Relaxed structures: MgZnO2

In MgZnO2, one Zn atom in 8 was replaced by Al, Cu or Ga. All runs used one cell of 32 atoms, in which the atoms and the lattice relaxed.

MgZnO2 (P4/nmm), relaxed in r2SCAN+D3(BJ):
{"group": "P4/nmm", "origin": 2, "cell": {"a": 2.985, "c": 8.437}, "sites": [["Mg", "2c", 0.25, 0.25, 0.1255], ["O", "2c", 0.25, 0.25, 0.373], ["O", "2c", 0.25, 0.25, 0.8776], ["Zn", "2c", 0.25, 0.25, 0.6253]]}

Al substituting for Zn in MgZnO2 (P4/nmm), 1 in 8, relaxed in r2SCAN:
{"group": "I4mm", "cell": {"a": 6.017, "c": 16.962}, "sites": [["Al", "2a", 0, 0, 0.3134], ["Mg", "2a", 0, 0, 0.0636], ["Mg", "2a", 0, 0, 0.5622], ["Mg", "4b", 0, 0.5, 0.0624], ["Mg", "8c", 0.2497, 0.2497, 0.9372], ["O", "2a", 0, 0, 0.1949], ["O", "2a", 0, 0, 0.4334], ["O", "2a", 0, 0, 0.6883], ["O", "2a", 0, 0, 0.9348], ["O", "4b", 0, 0.5, 0.1856], ["O", "4b", 0, 0.5, 0.4393], ["O", "8c", 0.2271, 0.2271, 0.3151], ["O", "8c", 0.2492, 0.2492, 0.06], ["Zn", "2a", 0, 0, 0.8114], ["Zn", "4b", 0, 0.5, 0.3122], ["Zn", "8c", 0.2491, 0.2491, 0.6873]]}

Al substituting for Zn in MgZnO2 (P4/nmm), 1 in 8, relaxed in PBEsol:
{"group": "I4mm", "cell": {"a": 6.024, "c": 16.965}, "sites": [["Al", "2a", 0, 0, 0.313], ["Mg", "2a", 0, 0, 0.0642], ["Mg", "2a", 0, 0, 0.5627], ["Mg", "4b", 0, 0.5, 0.0628], ["Mg", "8c", 0.2497, 0.2497, 0.937], ["O", "2a", 0, 0, 0.1949], ["O", "2a", 0, 0, 0.433], ["O", "2a", 0, 0, 0.6897], ["O", "2a", 0, 0, 0.9341], ["O", "4b", 0, 0.5, 0.186], ["O", "4b", 0, 0.5, 0.4392], ["O", "8c", 0.2279, 0.2279, 0.3147], ["O", "8c", 0.2493, 0.2493, 0.0602], ["Zn", "2a", 0, 0, 0.8116], ["Zn", "4b", 0, 0.5, 0.3121], ["Zn", "8c", 0.2491, 0.2491, 0.6874]]}

Al substituting for Zn in MgZnO2 (P4/nmm), 1 in 8, relaxed in r2SCAN+D3(BJ):
{"group": "I4mm", "cell": {"a": 5.99, "c": 16.894}, "sites": [["Al", "2a", 0, 0, 0.3135], ["Mg", "2a", 0, 0, 0.0636], ["Mg", "2a", 0, 0, 0.5621], ["Mg", "4b", 0, 0.5, 0.0625], ["Mg", "8c", 0.2496, 0.2496, 0.9373], ["O", "2a", 0, 0, 0.1948], ["O", "2a", 0, 0, 0.4335], ["O", "2a", 0, 0, 0.6879], ["O", "2a", 0, 0, 0.935], ["O", "4b", 0, 0.5, 0.1856], ["O", "4b", 0, 0.5, 0.4394], ["O", "8c", 0.2275, 0.2275, 0.3152], ["O", "8c", 0.2492, 0.2492, 0.06], ["Zn", "2a", 0, 0, 0.8113], ["Zn", "4b", 0, 0.5, 0.3122], ["Zn", "8c", 0.249, 0.249, 0.6872]]}

Cu substituting for Zn in MgZnO2 (P4/nmm), 1 in 8, spin-polarized, relaxed in r2SCAN:
32
Lattice="-0.0454 6.005 0 -6.005 0.0454 0 2.9798 2.9798 8.4448" pbc="T T T"
O -3.027 1.53 1.045
O -0.025 1.506 1.044
O -3.05 4.532 1.044
O -0.048 4.508 1.045
Mg -4.54 3.042 1.071
Mg -1.537 3.019 1.073
Mg -4.563 6.044 1.072
Mg -1.56 6.021 1.071
O -1.537 3.019 3.145
Zn -3.027 1.529 3.177
Zn -0.026 1.508 3.189
O -4.54 3.042 3.164
Zn -3.049 4.53 3.189
Zn -0.048 4.509 3.177
O -4.563 6.044 3.19
O -1.56 6.021 3.164
Zn -1.537 3.019 5.288
Zn 1.465 2.996 5.289
O -2.948 4.43 5.302
O 0.039 4.595 5.305
Zn -1.56 6.021 5.289
Cu 1.442 5.999 5.298
O -3.159 7.447 5.305
O -0.172 7.613 5.302
O -1.537 3.019 7.435
O 1.465 2.996 7.417
Mg -3.042 4.524 7.384
Mg -0.043 4.513 7.393
O -1.56 6.021 7.417
O 1.442 5.999 7.398
Mg -3.077 7.53 7.393
Mg -0.078 7.519 7.384

Cu substituting for Zn in MgZnO2 (P4/nmm), 1 in 8, spin-polarized, relaxed in PBEsol:
32
Lattice="-0.0442 6.0126 0 -6.0126 0.0442 0 2.9842 2.9842 8.4401" pbc="T T T"
O -3.03 1.531 1.047
O -0.024 1.508 1.046
O -3.053 4.537 1.046
O -0.047 4.514 1.047
Mg -4.545 3.044 1.076
Mg -1.539 3.022 1.077
Mg -1.561 6.029 1.076
Mg -4.567 6.051 1.078
O -1.539 3.022 3.143
Zn -3.028 1.533 3.178
Zn -0.025 1.509 3.191
O -4.545 3.044 3.167
Zn -3.052 4.536 3.191
Zn -0.049 4.512 3.178
O -1.561 6.029 3.167
O -4.567 6.051 3.206
Zn -1.539 3.022 5.282
Zn 1.468 3 5.283
O -2.945 4.429 5.292
O 0.037 4.598 5.296
Zn -1.561 6.029 5.283
Cu 1.445 6.007 5.295
O -3.158 7.46 5.296
O -0.176 7.628 5.292
O -1.539 3.022 7.434
O 1.468 3 7.41
Mg -3.045 4.529 7.373
Mg -0.045 4.517 7.382
O -1.561 6.029 7.41
O 1.445 6.007 7.385
Mg -3.077 7.541 7.382
Mg -0.076 7.528 7.373

Cu substituting for Zn in MgZnO2 (P4/nmm), 1 in 8, spin-polarized, relaxed in r2SCAN+D3(BJ):
32
Lattice="-0.042 5.9771 0 -5.9771 0.042 0 2.9676 2.9676 8.4126" pbc="T T T"
O -3.012 1.521 1.04
O -0.024 1.499 1.039
O -3.034 4.509 1.039
O -0.045 4.487 1.04
Mg -4.517 3.025 1.066
Mg -1.529 3.004 1.068
Mg -4.538 6.014 1.068
Mg -1.55 5.993 1.066
O -1.529 3.004 3.133
Zn -3.012 1.521 3.163
Zn -0.025 1.5 3.176
O -4.517 3.025 3.15
Zn -3.033 4.508 3.176
Zn -0.045 4.487 3.163
O -4.538 6.014 3.176
O -1.55 5.993 3.15
Zn -1.529 3.004 5.269
Zn 1.46 2.983 5.27
O -2.937 4.412 5.283
O 0.038 4.571 5.286
Zn -1.55 5.993 5.27
Cu 1.439 5.972 5.278
O -3.138 7.414 5.286
O -0.163 7.573 5.283
O -1.529 3.004 7.406
O 1.46 2.983 7.39
Mg -3.027 4.502 7.357
Mg -0.041 4.492 7.366
O -1.55 5.993 7.39
O 1.439 5.972 7.372
Mg -3.058 7.494 7.366
Mg -0.073 7.483 7.357

Ga substituting for Zn in MgZnO2 (P4/nmm), 1 in 8, relaxed in r2SCAN:
{"group": "I4mm", "cell": {"a": 6.021, "c": 17.066}, "sites": [["Ga", "2a", 0, 0, 0.3127], ["Mg", "2a", 0, 0, 0.063], ["Mg", "2a", 0, 0, 0.5624], ["Mg", "4b", 0, 0.5, 0.0625], ["Mg", "8c", 0.2489, 0.2489, 0.938], ["O", "2a", 0, 0, 0.1905], ["O", "2a", 0, 0, 0.4369], ["O", "2a", 0, 0, 0.6869], ["O", "2a", 0, 0, 0.9377], ["O", "4b", 0, 0.5, 0.1858], ["O", "4b", 0, 0.5, 0.4395], ["O", "8c", 0.2381, 0.2381, 0.3147], ["O", "8c", 0.2496, 0.2496, 0.0605], ["Zn", "2a", 0, 0, 0.812], ["Zn", "4b", 0, 0.5, 0.3122], ["Zn", "8c", 0.2485, 0.2485, 0.6863]]}

Ga substituting for Zn in MgZnO2 (P4/nmm), 1 in 8, relaxed in PBEsol:
{"group": "I4mm", "cell": {"a": 6.029, "c": 17.064}, "sites": [["Ga", "2a", 0, 0, 0.3125], ["Mg", "2a", 0, 0, 0.0634], ["Mg", "2a", 0, 0, 0.5628], ["Mg", "4b", 0, 0.5, 0.0628], ["Mg", "8c", 0.2489, 0.2489, 0.9377], ["O", "2a", 0, 0, 0.1906], ["O", "2a", 0, 0, 0.4366], ["O", "2a", 0, 0, 0.6878], ["O", "2a", 0, 0, 0.9373], ["O", "4b", 0, 0.5, 0.1863], ["O", "4b", 0, 0.5, 0.4393], ["O", "8c", 0.2387, 0.2387, 0.3142], ["O", "8c", 0.2497, 0.2497, 0.0607], ["Zn", "2a", 0, 0, 0.812], ["Zn", "4b", 0, 0.5, 0.3122], ["Zn", "8c", 0.2485, 0.2485, 0.6864]]}

Ga substituting for Zn in MgZnO2 (P4/nmm), 1 in 8, relaxed in r2SCAN+D3(BJ):
{"group": "I4mm", "cell": {"a": 5.996, "c": 16.994}, "sites": [["Ga", "2a", 0, 0, 0.3128], ["Mg", "2a", 0, 0, 0.0631], ["Mg", "2a", 0, 0, 0.5624], ["Mg", "4b", 0, 0.5, 0.0625], ["Mg", "8c", 0.2489, 0.2489, 0.938], ["O", "2a", 0, 0, 0.1903], ["O", "2a", 0, 0, 0.4369], ["O", "2a", 0, 0, 0.6866], ["O", "2a", 0, 0, 0.9379], ["O", "4b", 0, 0.5, 0.1858], ["O", "4b", 0, 0.5, 0.4395], ["O", "8c", 0.2384, 0.2384, 0.3148], ["O", "8c", 0.2496, 0.2496, 0.0605], ["Zn", "2a", 0, 0, 0.812], ["Zn", "4b", 0, 0.5, 0.3122], ["Zn", "8c", 0.2484, 0.2484, 0.6862]]}
